Computed properties of BaPb7Zn4S12 (Pm)

BaPb7Zn4S12 was derived from Sr2ZnS3 (Pnma) by replacing 12.5% of the Sr by Ba in an ordered pattern, then replacing Sr by Pb.

Method
Structure relaxed by PBE in the program VASP. Also run on that structure: the hybrid HSE06@PBE (GPAW).

Computing times, on virtual CPUs of a shared server
Method | k-points | One run
PBE (VASP) | 3×5×1 | not given
revTPSS (VASP) | 3×5×1 | not given
HSE06@PBE (GPAW) | 1×3×1 | 97 s on 6 CPUs
One run is the wall time to compute the 24-atom cell from scratch, at fixed geometry with those k-points, plus any analysis of its bands, orbitals and charges, which differs between methods.

The HSE06@PBE k-mesh misses a band edge, which was reached by a step of 0.48 eV along the PBE bands. Spin-orbit coupling is left out of the properties listed below, though the crystal holds Pb. The formation energy's elemental references include the S8 molecule.

Structure
The crystal is monoclinic (Pm). Its primitive cell in fractional coordinates:
a, b, c = 8.568, 4.093, 17.161 Å; α, β, γ = 90°, 90.21°, 90°
S 0.6892 0.75 0.232
S 0.3098 0.25 0.768
S 0.81 0.25 0.7281
S 0.1865 0.75 0.2684
S 0.9916 0.25 0.1079
S 0.0018 0.75 0.8951
S 0.4926 0.75 0.596
S 0.4954 0.25 0.3952
S 0.8754 0.75 0.4328
S 0.1212 0.25 0.5688
S 0.6147 0.25 0.9197
S 0.3676 0.75 0.0636
Zn 0.6342 0.75 0.369
Zn 0.3689 0.25 0.6347
Zn 0.8678 0.25 0.8631
Zn 0.1366 0.75 0.1332
Ba 0.7339 0.75 0.0424
Pb 0.2916 0.25 0.9582
Pb 0.787 0.25 0.5345
Pb 0.2416 0.75 0.4746
Pb 0.9202 0.25 0.2718
Pb 0.0726 0.75 0.7308
Pb 0.5747 0.75 0.775
Pb 0.4151 0.25 0.237

Properties
Method | Band gap (eV) | Formation energy (eV/atom) | Volume per atom (Å³)
PBE | 1.39 | −0.700 | 25.08
HSE06@PBE | 1.94 | n/a | n/a

In PBE the gap is indirect; the valence edge is mainly S p and Pb s; the conduction edge is mainly Pb p.

Stability
At 0 K, the machine-learned potential PET-OMat-S finds no imaginary vibration in a supercell of 48 atoms.